Relaxed structures: MoSSe

A uniaxial stress strained a sheet of MoSSe along a shortest lattice vector. Positive strain is tensile. The atoms and the rest of the lattice relaxed, so that the only stress is the imposed one.

A sheet of MoSSe, relaxed in PBE+rVV10L (VASP):
3
Lattice="3.2346 0 0 -1.6173 2.8013 0 0 0 16.2419" pbc="T T F"
S 1.617 0.934 6.499
Mo 0 0 8.032
Se 1.617 0.934 9.744

A sheet of MoSSe, +1.2% uniaxial strain along a shortest lattice vector, relaxed in PBE (GPAW):
3
Lattice="3.2885 0 0 -1.6442 2.806 0 0 0 16.2419" pbc="T T F"
S 1.644 0.933 6.509
Mo 0 0.003 8.033
Se 1.644 0.934 9.732

A sheet of MoSSe, +2.4% uniaxial strain along a shortest lattice vector, relaxed in PBE (GPAW):
3
Lattice="3.3275 0 0 -1.6637 2.7976 0 0 0 16.2419" pbc="T T F"
S 1.664 0.929 6.514
Mo 0 0.007 8.033
Se 1.664 0.929 9.727

A sheet of MoSSe, +3.6% uniaxial strain along a shortest lattice vector, relaxed in PBE (GPAW):
3
Lattice="3.3665 0 0 -1.6832 2.7887 0 0 0 16.2419" pbc="T T F"
S 1.683 0.924 6.519
Mo 0 0.011 8.033
Se 1.683 0.925 9.722

A sheet of MoSSe, +3.6% uniaxial strain along a shortest lattice vector, relaxed in PBE+rVV10L (VASP):
3
Lattice="3.3511 0 0 -1.6755 2.7767 0 0 0 16.2419" pbc="T T F"
S 1.676 0.92 6.514
Mo 0 0.011 8.032
Se 1.676 0.921 9.728

A sheet of MoSSe, +3.6% uniaxial strain along a shortest lattice vector, other dimensions held, relaxed in PBE (GPAW):
3
Lattice="3.3665 0 0 -1.6832 2.8142 0 0 0 16.2419" pbc="T T F"
S 1.683 0.934 6.523
Mo 0 0.008 8.033
Se 1.683 0.934 9.718
